CaThI4Br2 (C2)

This crystal was derived from CaThI6 (C2/m) by replacing 33.3% of the I by Br in an ordered pattern.

We optimised the atoms and lattice with plane-wave r2SCAN+D3(BJ), keeping the symmetry. For comparison we relaxed it with the hybrid HSE06+D3(BJ) and rVV10.

Computing times, on virtual CPUs of a shared AMD EPYC server
Method | k-points | One run
r2SCAN+D3(BJ) | 4×4×3 | 87 s on 1 CPU
rVV10 | 4×4×3 | 44 s on 1 CPU
r2SCAN+D4 | 4×4×3 | 45 s on 1 CPU
HSE06+D3(BJ) | 3×3×2 | 1.8 min on 1 CPU
One run is the wall time to compute the 8-atom cell from scratch, at fixed geometry with those k-points, plus any analysis of its bands, orbitals and charges, which differs between methods. Semilocal runs correct the energies, forces and stresses of HSE06+D3(BJ) for a coarse k-mesh, and a single run's time leaves them out.

Spin-orbit coupling is left out of the properties listed below, though the crystal holds I and Th. The formation energy's elemental references include the Br2 molecule and the I2 molecule. HSE06+D3(BJ): In tests on layered crystals, this functional made a layer's own lattice about 1% too small, and put the layers about 3% too close. The HSE06+D3(BJ) k-mesh is coarse, which can put its gap about 0.05 eV off.

The crystal is monoclinic (C2). Its primitive cell in extended XYZ format, in Å:
8
Lattice="3.7735 -6.2626 -0.0509 3.7735 6.2626 -0.0509 -2.4456 0 7.1291" pbc="T T T"
Ca 3.774 6.122 -0.051
I 0.079 -0.004 5.289
I 5.022 -0.004 1.739
I 1.291 2.105 1.743
I 3.81 2.105 5.285
Br 3.791 -1.991 5.237
Br 1.311 -1.991 1.79
Th 2.551 -0.079 3.514

Property | r2SCAN+D3(BJ) | HSE06+D3(BJ) | rVV10
Band gap (eV) | 3.31 | 3.68 | 2.69
Formation energy (eV/atom) | −1.970 | n/a | −1.854
Volume per atom (Å³) | 41.92 | 39.43 | 41.26
Bulk modulus (GPa) | n/a | 17 | 16
Harmonic-mean electron mass (m_e) | 1.687 | 0.775 | 1.219
Shear modulus (GPa) | n/a | 8 | 7

In r2SCAN+D3(BJ) the gap is direct; the valence edge is mainly I p; the conduction edge is mainly Th d.

At 0 K, r2SCAN+D3(BJ) finds no imaginary vibration at the zone centre. Its r2SCAN+D3(BJ) energy of mixing from CaThI6 and CaThBr6 in the C2/m structure is +9 meV/atom.